Crystal record: Mg2Zn3S2Se3 (R3m)

Mg2Zn3S2Se3 was modelled from Cd2Zn3S2Se3 (R3m; itself made from ZnSe by substitution) by replacing Cd by Mg.

The geometry is from r2SCAN (our DFT code, 500 eV cutoff) under symmetry constraints. Single-point runs followed with the hybrid HSE06 (VASP). Values from PBEsol (our DFT code) and the machine-learned potential PET-OMat-S follow a separate relaxation.

Computing times, on virtual CPUs of a shared AMD EPYC server
Method | k-points | One run
r2SCAN (our DFT code) | 7×7×7 | 2.6 min on 1 CPU
PBEsol (our DFT code) | 7×7×7 | 90 s on 1 CPU
r2SCAN+rVV10 (our DFT code) | 7×7×7 | 92 s on 1 CPU
r2SCAN50 (our DFT code) | 4×4×4 | 2.2 min on 6 CPUs
HSE06 (VASP) | 4×4×4 | not given
PET-OMat-S | n/a | under 1 s on 1 CPU
One run is the wall time to compute the 10-atom cell from scratch, at fixed geometry with those k-points, plus any analysis of its bands, orbitals and charges, which differs between methods. Semilocal runs correct the energies, forces and stresses of r2SCAN50 (our DFT code) and HSE06 (VASP) for a coarse k-mesh, and a single run's time leaves them out.

The formation energy's elemental references include the S8 molecule. The HSE06 k-mesh is coarse, which can put its gap about 0.05 eV off.

Trigonal, R3m (No. 160, hexagonal axes), with a = 4.003 Å, c = 49.180 Å
S 3a (0, 0, 0.3496), 3a (0, 0, 0.7490)
Zn 3a (0, 0, 0.0021), 3a (0, 0, 0.7964), 3a (0, 0, 0.6023)
Se 3a (0, 0, 0.1469), 3a (0, 0, 0.5525), 3a (0, 0, 0.9523)
Mg 3a (0, 0, 0.3995), 3a (0, 0, 0.1994)

Property | Method and value
Band gap (eV) | r2SCAN gives 2.20, HSE06 gives 2.76, PBEsol gives 1.55
Formation energy (eV/atom) | r2SCAN gives −1.142, PBEsol gives −0.937, PET-OMat-S gives −0.963
Volume per atom (Å³) | r2SCAN gives 22.75, PBEsol gives 22.45, PET-OMat-S gives 23.46
Bulk modulus (GPa) | PET-OMat-S gives 54
Harmonic-mean electron mass (m_e) | r2SCAN gives 0.180
Harmonic-mean hole mass (m_e) | r2SCAN gives 0.46
Highest TO phonon at Γ (cm⁻¹) | r2SCAN gives 381, PBEsol gives 374, PET-OMat-S gives 363

In r2SCAN the gap is direct; the valence edge is mainly Se p. r2SCAN50 typically makes a semiconductor's gap 2.2 eV too wide. The hybrid r2SCAN50 in our DFT code disagrees on the band gap, giving 5.37 eV.

At 0 K, r2SCAN finds no imaginary vibration at the zone centre.